Relaxed structures: WMo2O8

Sheets with different numbers of (0001) layers were taken from layered WMo2O8, stacked as in the bulk. Indices refer to the conventional cell of the ordered crystal (P-3m1). Each sheet stands free in vacuum, and its atoms and in-plane lattice relaxed.

WMo2O8 (P-3m1), relaxed in LDA (SIESTA):
{"group": "P-3m1", "cell": {"a": 5.619, "c": 5.908}, "sites": [["Mo", "2d", "1/3", "2/3", 0.3041], ["O", "2d", "1/3", "2/3", 0.5962], ["O", "6i", 0.1616, 0.3233, 0.1849], ["W", "1a", 0, 0, 0]]}

A sheet of WMo2O8 (P-3m1), 1 layer, relaxed in r2SCAN+rVV10 (VASP):
11
Lattice="5.6854 0 0 -2.8427 4.9237 0 0 0 20.0756" pbc="T T F"
O 2.843 1.641 6.547
Mo 2.843 1.641 8.233
O 1.378 0.796 8.933
O 4.307 0.796 8.933
O 2.843 3.332 8.933
W 0 0 10.038
O 0 1.591 11.143
O -1.464 4.128 11.143
O 1.464 4.128 11.143
Mo 0 3.282 11.842
O 0 3.282 13.529

A sheet of WMo2O8 (P-3m1), 1 layer, relaxed in rev-vdW-DF2 (VASP):
11
Lattice="5.7103 0 0 -2.8552 4.9453 0 0 0 20.0756" pbc="T T F"
O 2.855 1.648 6.529
Mo 2.855 1.648 8.225
O 1.385 0.8 8.929
O 4.325 0.8 8.929
O 2.855 3.346 8.929
W 0 0 10.038
O 0 1.6 11.147
O -1.47 4.146 11.147
O 1.47 4.146 11.147
Mo 0 3.297 11.85
O 0 3.297 13.547

A sheet of WMo2O8 (P-3m1), 1 layer, relaxed in LDA (SIESTA):
11
Lattice="5.6647 0 0 -2.8323 4.9057 0 0 0 20.0756" pbc="T T F"
O 2.832 1.635 6.558
Mo 2.832 1.635 8.254
O 1.37 0.791 8.949
O 4.295 0.791 8.949
O 2.832 3.324 8.949
W 0 0 10.038
O 0 1.582 11.127
O -1.462 4.115 11.127
O 1.462 4.115 11.127
Mo 0 3.27 11.821
O 0 3.27 13.518

A sheet of WMo2O8 (P-3m1), 2 layers, relaxed in r2SCAN+rVV10 (VASP):
22
Lattice="5.6654 0 0 -2.8327 4.9063 0 0 0 26.2087" pbc="T T F"
O 2.833 1.635 6.593
Mo 2.833 1.635 8.279
O 1.37 0.791 8.964
O 4.295 0.791 8.964
O 2.833 3.324 8.964
W 0 0 10.093
O 0 1.594 11.173
O -1.452 4.109 11.173
O 1.452 4.109 11.173
Mo 0 3.271 11.89
O 2.833 1.635 12.602
O 0 3.271 13.607
Mo 2.833 1.635 14.319
O 1.381 0.797 15.036
O 4.285 0.797 15.036
O 2.833 3.312 15.036
W 0 0 16.116
O 0 1.582 17.244
O -1.463 4.115 17.244
O 1.463 4.115 17.244
Mo 0 3.271 17.929
O 0 3.271 19.616

A sheet of WMo2O8 (P-3m1), 2 layers, relaxed in rev-vdW-DF2 (VASP):
22
Lattice="5.6889 0 0 -2.8445 4.9268 0 0 0 26.2087" pbc="T T F"
O 2.844 1.642 6.484
Mo 2.844 1.642 8.182
O 1.377 0.795 8.879
O 4.312 0.795 8.879
O 2.844 3.336 8.879
W 0 0 10.006
O 0 1.601 11.099
O -1.458 4.126 11.099
O 1.458 4.126 11.099
Mo 0 3.285 11.82
O 2.844 1.642 12.665
O 0 3.285 13.544
Mo 2.844 1.642 14.389
O 1.387 0.801 15.109
O 4.302 0.801 15.109
O 2.844 3.325 15.109
W 0 0 16.203
O 0 1.59 17.33
O -1.467 4.132 17.33
O 1.467 4.132 17.33
Mo 0 3.285 18.027
O 0 3.285 19.724

A sheet of WMo2O8 (P-3m1), 2 layers, relaxed in LDA (SIESTA):
22
Lattice="5.6434 0 0 -2.8217 4.8873 0 0 0 26.2087" pbc="T T F"
O 2.822 1.629 6.689
Mo 2.822 1.629 8.385
O 1.361 0.786 9.068
O 4.283 0.786 9.068
O 2.822 3.316 9.068
W 0 0 10.178
O 0 1.584 11.249
O -1.45 4.095 11.249
O 1.45 4.095 11.249
Mo 0 3.258 11.961
O 2.822 1.629 12.523
O 0 3.258 13.686
Mo 2.822 1.629 14.248
O 1.372 0.792 14.96
O 4.272 0.792 14.96
O 2.822 3.303 14.96
W 0 0 16.031
O 0 1.571 17.141
O -1.461 4.102 17.141
O 1.461 4.102 17.141
Mo 0 3.258 17.823
O 0 3.258 19.52
